Relaxed structures: Hf4TeSe3

Biaxial strain was applied to Hf4TeSe3 in the (010) plane. Positive strain is tensile. Indices refer to the conventional cell of the ordered crystal (C2). On the tetragonal axes of the simpler crystal in which Te and Se aren't told apart, (010) is of the type {001}. The atoms and the rest of the lattice relaxed, so that the only stress is the imposed one.

Hf4TeSe3 (C2), relaxed in SCAN+rVV10 (VASP):
{"group": "C2", "cell": {"a": 5.069, "b": 12.395, "c": 5.067, "beta": 90.3}, "sites": [["Hf", "2a", 0, 0.004, 0], ["Hf", "2b", 0, 0.5052, 0.5], ["Hf", "4c", 0.2412, 0.7459, 0.2582], ["Se", "2b", 0, 0.9183, 0.5], ["Se", "4c", 0.2462, 0.1675, 0.2481], ["Te", "2a", 0, 0.4138, 0]]}

Hf4TeSe3 (C2), -1.6% biaxial strain in the (010) plane, relaxed in r2SCAN (VASP):
{"group": "C2", "cell": {"a": 5.021, "b": 12.686, "c": 5.02, "beta": 90.26}, "sites": [["Hf", "2a", 0, 0.005, 0], ["Hf", "2b", 0, 0.5062, 0.5], ["Hf", "4c", 0.2416, 0.7462, 0.2577], ["Se", "2b", 0, 0.918, 0.5], ["Se", "4c", 0.2463, 0.1668, 0.248], ["Te", "2a", 0, 0.4128, 0]]}

Hf4TeSe3 (C2), -1.6% biaxial strain in the (010) plane, relaxed in PBEsol (GPAW):
{"group": "C2", "cell": {"a": 4.99, "b": 12.578, "c": 4.988, "beta": 90.33}, "sites": [["Hf", "2a", 0, 0.0048, 0], ["Hf", "2b", 0, 0.5062, 0.5], ["Hf", "4c", 0.2411, 0.7463, 0.2583], ["Se", "2b", 0, 0.9181, 0.5], ["Se", "4c", 0.2458, 0.1669, 0.2472], ["Te", "2a", 0, 0.4125, 0]]}

Hf4TeSe3 (C2), -1.6% biaxial strain in the (010) plane, relaxed in SCAN+rVV10 (VASP):
{"group": "C2", "cell": {"a": 4.987, "b": 12.584, "c": 4.986, "beta": 90.29}, "sites": [["Hf", "2a", 0, 0.0047, 0], ["Hf", "2b", 0, 0.5061, 0.5], ["Hf", "4c", 0.2414, 0.7464, 0.2581], ["Se", "2b", 0, 0.918, 0.5], ["Se", "4c", 0.2461, 0.1669, 0.2477], ["Te", "2a", 0, 0.4127, 0]]}

Hf4TeSe3 (C2), -0.8% biaxial strain in the (010) plane, relaxed in r2SCAN (VASP):
{"group": "C2", "cell": {"a": 5.062, "b": 12.592, "c": 5.061, "beta": 90.26}, "sites": [["Hf", "2a", 0, 0.0046, 0], ["Hf", "2b", 0, 0.5058, 0.5], ["Hf", "4c", 0.2415, 0.7459, 0.2578], ["Se", "2b", 0, 0.9182, 0.5], ["Se", "4c", 0.2464, 0.1671, 0.2482], ["Te", "2a", 0, 0.4133, 0]]}

Hf4TeSe3 (C2), -0.8% biaxial strain in the (010) plane, relaxed in PBEsol (GPAW):
{"group": "C2", "cell": {"a": 5.03, "b": 12.476, "c": 5.029, "beta": 90.33}, "sites": [["Hf", "2a", 0, 0.0043, 0], ["Hf", "2b", 0, 0.5057, 0.5], ["Hf", "4c", 0.2409, 0.7461, 0.2584], ["Se", "2b", 0, 0.9183, 0.5], ["Se", "4c", 0.2458, 0.1672, 0.2473], ["Te", "2a", 0, 0.4131, 0]]}

Hf4TeSe3 (C2), -0.8% biaxial strain in the (010) plane, relaxed in SCAN+rVV10 (VASP):
{"group": "C2", "cell": {"a": 5.028, "b": 12.488, "c": 5.027, "beta": 90.29}, "sites": [["Hf", "2a", 0, 0.0043, 0], ["Hf", "2b", 0, 0.5056, 0.5], ["Hf", "4c", 0.2413, 0.7462, 0.2581], ["Se", "2b", 0, 0.9181, 0.5], ["Se", "4c", 0.2462, 0.1672, 0.2479], ["Te", "2a", 0, 0.4133, 0]]}

Hf4TeSe3 (C2), +0.8% biaxial strain in the (010) plane, relaxed in r2SCAN (VASP):
{"group": "C2", "cell": {"a": 5.144, "b": 12.413, "c": 5.142, "beta": 90.26}, "sites": [["Hf", "2a", 0, 0.0039, 0], ["Hf", "2b", 0, 0.5049, 0.5], ["Hf", "4c", 0.2411, 0.7455, 0.258], ["Se", "2b", 0, 0.9184, 0.5], ["Se", "4c", 0.2465, 0.1676, 0.2486], ["Te", "2a", 0, 0.4143, 0]]}

Hf4TeSe3 (C2), +0.8% biaxial strain in the (010) plane, relaxed in PBEsol (GPAW):
{"group": "C2", "cell": {"a": 5.111, "b": 12.288, "c": 5.11, "beta": 90.33}, "sites": [["Hf", "2a", 0, 0.0036, 0], ["Hf", "2b", 0, 0.5047, 0.5], ["Hf", "4c", 0.2405, 0.7455, 0.2586], ["Se", "2b", 0, 0.9187, 0.5], ["Se", "4c", 0.2459, 0.1678, 0.2477], ["Te", "2a", 0, 0.4142, 0]]}

Hf4TeSe3 (C2), +0.8% biaxial strain in the (010) plane, relaxed in SCAN+rVV10 (VASP):
{"group": "C2", "cell": {"a": 5.109, "b": 12.306, "c": 5.108, "beta": 90.29}, "sites": [["Hf", "2a", 0, 0.0037, 0], ["Hf", "2b", 0, 0.5048, 0.5], ["Hf", "4c", 0.241, 0.7457, 0.2583], ["Se", "2b", 0, 0.9184, 0.5], ["Se", "4c", 0.2463, 0.1677, 0.2482], ["Te", "2a", 0, 0.4143, 0]]}

Hf4TeSe3 (C2), +1.6% biaxial strain in the (010) plane, relaxed in r2SCAN (VASP):
{"group": "C2", "cell": {"a": 5.185, "b": 12.328, "c": 5.183, "beta": 90.26}, "sites": [["Hf", "2a", 0, 0.0036, 0], ["Hf", "2b", 0, 0.5046, 0.5], ["Hf", "4c", 0.2409, 0.7454, 0.2582], ["Se", "2b", 0, 0.9185, 0.5], ["Se", "4c", 0.2465, 0.1678, 0.2488], ["Te", "2a", 0, 0.4148, 0]]}

Hf4TeSe3 (C2), +1.6% biaxial strain in the (010) plane, relaxed in PBEsol (GPAW):
{"group": "C2", "cell": {"a": 5.152, "b": 12.198, "c": 5.15, "beta": 90.33}, "sites": [["Hf", "2a", 0, 0.0032, 0], ["Hf", "2b", 0, 0.5043, 0.5], ["Hf", "4c", 0.2403, 0.7453, 0.2587], ["Se", "2b", 0, 0.9189, 0.5], ["Se", "4c", 0.2459, 0.1681, 0.248], ["Te", "2a", 0, 0.4148, 0]]}

Hf4TeSe3 (C2), +1.6% biaxial strain in the (010) plane, relaxed in SCAN+rVV10 (VASP):
{"group": "C2", "cell": {"a": 5.15, "b": 12.219, "c": 5.148, "beta": 90.29}, "sites": [["Hf", "2a", 0, 0.0034, 0], ["Hf", "2b", 0, 0.5044, 0.5], ["Hf", "4c", 0.2409, 0.7455, 0.2584], ["Se", "2b", 0, 0.9186, 0.5], ["Se", "4c", 0.2464, 0.1679, 0.2484], ["Te", "2a", 0, 0.4148, 0]]}

Hf4TeSe3 (C2), +1.6% biaxial strain in the (010) plane, other dimensions held, relaxed in r2SCAN (VASP):
{"group": "C2", "cell": {"a": 5.185, "b": 12.503, "c": 5.183, "beta": 90.26}, "sites": [["Hf", "2a", 0, 0.004, 0], ["Hf", "2b", 0, 0.505, 0.5], ["Hf", "4c", 0.2411, 0.7455, 0.2581], ["Se", "2b", 0, 0.9184, 0.5], ["Se", "4c", 0.2467, 0.1676, 0.2489], ["Te", "2a", 0, 0.4144, 0]]}

Hf4TeSe3 (C2), +1.6% biaxial strain in the (010) plane, other dimensions held, relaxed in PBEsol (GPAW):
{"group": "C2", "cell": {"a": 5.152, "b": 12.38, "c": 5.15, "beta": 90.33}, "sites": [["Hf", "2a", 0, 0.0037, 0], ["Hf", "2b", 0, 0.5048, 0.5], ["Hf", "4c", 0.2406, 0.7455, 0.2586], ["Se", "2b", 0, 0.9187, 0.5], ["Se", "4c", 0.2461, 0.1678, 0.248], ["Te", "2a", 0, 0.4143, 0]]}

Hf4TeSe3 (C2), +1.6% biaxial strain in the (010) plane, other dimensions held, relaxed in SCAN+rVV10 (VASP):
{"group": "C2", "cell": {"a": 5.15, "b": 12.396, "c": 5.148, "beta": 90.29}, "sites": [["Hf", "2a", 0, 0.0037, 0], ["Hf", "2b", 0, 0.5048, 0.5], ["Hf", "4c", 0.241, 0.7456, 0.2583], ["Se", "2b", 0, 0.9184, 0.5], ["Se", "4c", 0.2465, 0.1677, 0.2485], ["Te", "2a", 0, 0.4144, 0]]}
